Relaxed structures: Ti4CrN4

In Ti4CrN4, a fraction x of the Ti atoms was replaced by Hf. Every composition used one cell of 9 atoms with 4 of these sites, and the atoms and the lattice relaxed.

HfTi3CrN4 (Cm), spin-polarized, relaxed in PBEsol:
{"group": "Cm", "cell": {"a": 9.27, "b": 4.288, "c": 6.544, "beta": 134.25}, "sites": [["Cr", "2a", 0.4965, 0.5, 0.9944], ["Hf", "2a", 0.3992, 0, 0.1943], ["N", "2a", 0.0935, 0, 0.7977], ["N", "2a", 0.209, 0.5, 0.6128], ["N", "2a", 0.2964, 0, 0.3981], ["N", "2a", 0.399, 0.5, 0.1975], ["Ti", "2a", 0.1029, 0.5, 0.7989], ["Ti", "2a", 0.1934, 0, 0.5874], ["Ti", "2a", 0.3102, 0.5, 0.419]]}

Hf2Ti2CrN4 (Cm), spin-polarized, relaxed in PBEsol:
{"group": "Cm", "cell": {"a": 9.462, "b": 4.363, "c": 6.692, "beta": 134.86}, "sites": [["Cr", "2a", 0.4958, 0.5, 0.9926], ["Hf", "2a", 0.3004, 0.5, 0.1962], ["Hf", "2a", 0.3974, 0, 0.6006], ["N", "2a", 0.096, 0, 0.3917], ["N", "2a", 0.209, 0.5, 0.8003], ["N", "2a", 0.2995, 0, 0.1961], ["N", "2a", 0.4011, 0.5, 0.6076], ["Ti", "2a", 0.107, 0.5, 0.4159], ["Ti", "2a", 0.1938, 0, 0.7989]]}

Hf3TiCrN4 (Cm), spin-polarized, relaxed in PBEsol:
{"group": "Cm", "cell": {"a": 9.553, "b": 4.429, "c": 6.734, "beta": 134.29}, "sites": [["Cr", "2a", 0.0016, 0, 0.0064], ["Hf", "2a", 0.1007, 0.5, 0.8032], ["Hf", "2a", 0.3017, 0.5, 0.4066], ["Hf", "2a", 0.3998, 0, 0.1941], ["N", "2a", 0.0985, 0, 0.7998], ["N", "2a", 0.2077, 0.5, 0.6143], ["N", "2a", 0.2957, 0, 0.3965], ["N", "2a", 0.4051, 0.5, 0.1982], ["Ti", "2a", 0.1893, 0, 0.5809]]}

Hf4CrN4 (I4/m), spin-polarized, relaxed in r2SCAN:
{"group": "I4/m", "cell": {"a": 6.968, "c": 4.52}, "sites": [["Cr", "2a", 0, 0, 0], ["Hf", "8h", 0.1051, 0.6983, 0.5], ["N", "8h", 0.0965, 0.7047, 0]]}

Hf4CrN4 (I4/m), spin-polarized, relaxed in PBEsol:
{"group": "I4/m", "cell": {"a": 6.876, "c": 4.482}, "sites": [["Cr", "2a", 0, 0, 0], ["Hf", "8h", 0.1025, 0.7007, 0.5], ["N", "8h", 0.0964, 0.7051, 0]]}
